Crystal record: Sn3S4Se2 (Cm)

The starting structure is that of SnS2 (P-3m1), with 1/3 of the S replaced by Se in one ordered arrangement.

We optimised the atoms and lattice with plane-wave PBE+D3(BJ) in VASP, keeping the symmetry. For comparison we relaxed it with the machine-learned potential PET-OMAD-S+D3(BJ).

Computing times, on virtual CPUs of a shared server
Method | k-points | One run
PBE+D3(BJ) (VASP) | 7×4×7 | 5.4 min on 1 CPU
PET-OMAD-S+D3(BJ) | n/a | under 1 s on 1 CPU
One run is the wall time to compute the 9-atom cell from scratch, at fixed geometry with those k-points, plus any analysis of its bands, orbitals and charges, which differs between methods.

The formation energy's elemental references include the S8 molecule. In PBE+D3(BJ), the valence edge lies off the points of symmetry and was only roughly located, which at times puts the hole mass 10% or more off.

The crystal is monoclinic, Cm (No. 8), with a = 19.339 Å, b = 3.727 Å, c = 5.884 Å, β = 90.0°. Its sites are S 2a (0.4438, 0, 0.742), 2a (0.8894, 0, 0.242), 2a (0.7780, 0, 0.746), 2a (0.1113, 0, 0.746); Se 2a (0.2235, 0, 0.272), 2a (0.5540, 0, 0.268); Sn 2a (0.9988, 0, 0.992), 2a (0.3343, 0, 0.996), 2a (0.6670, 0, 0.996).

Band gap (eV): PBE+D3(BJ) gives 0.87
Formation energy (eV/atom): PBE+D3(BJ) gives −0.467, PET-OMAD-S+D3(BJ) gives −0.512
Volume per atom (Å³): PBE+D3(BJ) gives 23.56, PET-OMAD-S+D3(BJ) gives 21.90
Bulk modulus (GPa): PET-OMAD-S+D3(BJ) gives 43
Harmonic-mean hole mass (m_e): PBE+D3(BJ) gives 1.11

In PBE+D3(BJ) the gap is indirect; the valence edge is mainly S p and Se p; the conduction edge is mainly Sn s and S p.

At 0 K, PET-OMAD-S+D3(BJ) finds no imaginary vibration in a supercell of 72 atoms.